Relaxed structures: Ta2SiS2

Sheets with different numbers of (0001) layers were taken from layered Ta2SiS2, stacked as in the bulk. Indices refer to the conventional cell of the ordered crystal (R-3m). Each sheet stands free in vacuum, and its atoms and in-plane lattice relaxed.

A sheet of Ta2SiS2 (R-3m), 1 layer, relaxed in PBE+D3(BJ) (VASP):
5
Lattice="3.5023 0 0 -1.7511 3.0331 0 0 0 18.8867" pbc="T T F"
S 1.751 1.011 6.486
Ta 0 2.022 7.981
Si 0 0 9.443
Ta 1.751 1.011 10.906
S 0 2.022 12.4

A sheet of Ta2SiS2 (R-3m), 2 layers, relaxed in PBE+D3(BJ) (VASP):
10
Lattice="3.5024 0 0 -1.7512 3.0332 0 0 0 27.4396" pbc="T T F"
S 1.751 1.011 6.476
Ta 0 2.022 7.971
Si 0 0 9.432
Ta 1.751 1.011 10.892
S 0 2.022 12.378
S 0 0 15.061
Ta 1.751 1.011 16.547
Si 0 2.022 18.007
Ta 0 0 19.469
S 1.751 1.011 20.963
